Computed properties of Cu2AuAg6Sn3 (C2/m)

Cu2AuAg6Sn3 was derived from AuAg2Sn (P4/mmm) by replacing 66.7% of the Au by Cu in an ordered pattern.

PBEsol: plane-wave DFT, gave the structure
PET-OMAD-S: machine-learned potential, relaxed for itself
r2SCAN: meta-GGA DFT, relaxed for itself

Computing times, on virtual CPUs of a shared AMD EPYC server
Method | k-points | One run
PBEsol | 6×6×4 | 82 s on 1 CPU
r2SCAN | 6×6×4 | 93 s on 1 CPU
PET-OMAD-S | n/a | under 1 s on 1 CPU
One run is the wall time to compute the 12-atom cell from scratch, at fixed geometry with those k-points, plus any analysis of its bands, orbitals and charges, which differs between methods.

A machine-learned potential finds that this structure, once disturbed, distorts and gains at least 16 meV per atom. The density of states is a broadened average over interpolated bands, and can be 20% or more from the value at the Fermi level itself.

Property | Method and value
Formation energy (eV/atom) | PBEsol gives 0.008, PET-OMAD-S gives 0.004, r2SCAN gives 0.077
Volume per atom (Å³) | PBEsol gives 17.32, PET-OMAD-S gives 17.31, r2SCAN gives 17.86
Bulk modulus (GPa) | PBEsol gives 109, PET-OMAD-S gives 96, r2SCAN gives 98
Density of states within 0.4 eV of E_F (states/eV per atom) | PBEsol gives 0.31, r2SCAN gives 0.30
Shear modulus (GPa) | PBEsol gives 27, PET-OMAD-S gives 19, r2SCAN gives 23

It has no band gap in PBEsol.

At 0 K, PBEsol finds no imaginary vibration at the zone centre, though PET-OMAD-S finds a vibration that is very soft or unstable.

{"space_group": "C2/m (No. 12)", "abc_angstrom": [10.184, 5.734, 7.124], "angles": [90, 92.4, 90], "sites": [["Ag", "8j", 0.0848, 0.2525, 0.162], ["Ag", "4f", 0.25, 0.25, 0.5], ["Sn", "2d", 0, 0.5, 0.5], ["Sn", "4i", 0.8311, 0, 0.1607], ["Cu", "4i", 0.3363, 0, 0.1714], ["Au", "2c", 0, 0, 0.5]]}